Crystal record: CsNaLa2O4 (P-6m2)

CsNaLa2O4 was derived from CsRbLa2O4 (P-6m2) by replacing Rb by Na.

The geometry is from r2SCAN (VASP, 520 eV cutoff) under symmetry constraints. Single-point runs followed with the hybrid HSE06 (Quantum ESPRESSO). Values from PBEsol (VASP) follow a separate relaxation.

Computing times, on virtual CPUs of a shared Intel Xeon server
Method | k-points | One run
r2SCAN (VASP) | 8×8×2 | not given
PBEsol (VASP) | 8×8×2 | not given
MS-PBEl (VASP) | 8×8×2 | not given
HSE06 (Quantum ESPRESSO) | 4×4×1 | 3.3 min on 6 CPUs
HSE06+BSE (VASP) | 7×7×2 | not given
One run is the wall time to compute the 8-atom cell from scratch, at fixed geometry with those k-points, plus any analysis of its bands, orbitals and charges, which differs between methods. The time of a method with +BSE in its name includes its semilocal bands and screening, but not the run whose gap it borrows.

The HSE06 k-mesh misses a band edge, which was reached by a step of 0.12 eV along the r2SCAN bands.

The crystal is hexagonal (P-6m2). Its primitive cell in JSON:
{"lattice_angstrom": [[3.707, 0.0, 0.0], [-1.8535, 3.2104, 0.0], [0.0, 0.0, 12.6636]], "species": ["O", "O", "O", "O", "Na", "Cs", "La", "La"], "fractional": [[0.0, 0.0, 0.3688], [0.0, 0.0, 0.6312], [0.3333, 0.6667, 0.1794], [0.3333, 0.6667, 0.8206], [0.3333, 0.6667, 0.5], [0.0, 0.0, 0.0], [0.6667, 0.3333, 0.2742], [0.6667, 0.3333, 0.7258]]}

At 0 K, PBEsol finds it unstable against strain.

Band gap (eV): r2SCAN gives 3.58, HSE06 gives 4.43, PBEsol gives 3.09
Formation energy (eV/atom): r2SCAN gives −2.855, PBEsol gives −2.668
Volume per atom (Å³): r2SCAN gives 18.84, PBEsol gives 18.42
Mean static permittivity: PBEsol gives 21.8

In r2SCAN the gap is indirect; the valence edge is mainly O p; the conduction edge is mainly Cs d and La d. r2SCAN+D3(BJ) in the program GPAW has no result, as it didn't converge within the allowed steps. Excitons were added by the Bethe-Salpeter equation (HSE06+BSE, in VASP), on PBEsol bands moved rigidly to the gap of HSE06. The equation's k-mesh and limited bands can put its refractive index 5% off, or 10% near the absorption edge. HSE06's gap is often 1 to 3 eV too narrow in a wide-gap crystal, and about 1 eV in a thin film, which puts the excitons too low by as much, and an index up to 15% too high. In HSE06+BSE, the mean refractive index at 589 nm is 2.09.